Monoclinic Pt7In3 from first principles

The starting structure is a calculated one, made by putting other elements into a structure from the Materials Project or the Crystallography Open Database and relaxing it with the learned potential PET-OMat.

r2SCAN: meta-GGA DFT (VASP), gave the structure
PBEsol: plane-wave DFT (VASP), relaxed for itself
SevenNet-0: machine-learned potential, relaxed for itself

Computing times, on virtual CPUs of a shared Intel Xeon server
Method | k-points | One run
r2SCAN (VASP) | 8×8×5 | not given
r2SCAN (GPAW) | 8×8×5 | 11 min on 8 CPUs
PBEsol (VASP) | 8×8×5 | not given
r2SCAN-L (VASP) | 8×8×5 | not given
SevenNet-0 | n/a | under 1 s on 1 CPU
One run is the wall time to compute the 10-atom cell from scratch, at fixed geometry with those k-points, plus any analysis of its bands, orbitals and charges, which differs between methods.

The density of states is a broadened average over interpolated bands, and can be 20% or more from the value at the Fermi level itself. The k-mesh alone can make changes of about 3% in the density of states, so its trend here is hardly resolved.

The crystal is monoclinic (C2/m). Its primitive cell in POSCAR format:
Pt7In3
1.0
-2.0405 7.2888 -0.0083
2.0405 7.2888 -0.0083
0 -1.3403 -5.5644
In Pt
3 7
Direct
0 0 0.5
0.1947 0.1947 0.1216
0.8053 0.8053 0.8784
0 0 0
0.2009 0.2009 0.6111
0.7991 0.7991 0.3889
0.3957 0.3957 0.183
0.6043 0.6043 0.817
0.4023 0.4023 0.6878
0.5977 0.5977 0.3122

Property | Method and value
Formation energy (eV/atom) | r2SCAN gives −0.440, PBEsol gives −0.376, SevenNet-0 gives −0.388
Volume per atom (Å³) | r2SCAN gives 16.56, PBEsol gives 16.23, SevenNet-0 gives 17.02
Bulk modulus (GPa) | SevenNet-0 gives 180
Density of states at E_F (states/eV per atom) | r2SCAN gives 0.52, PBEsol gives 0.56

It has no band gap in r2SCAN, and the states at the Fermi level are mainly Pt d.

At 0 K, SevenNet-0 finds no imaginary vibration in a supercell of 80 atoms.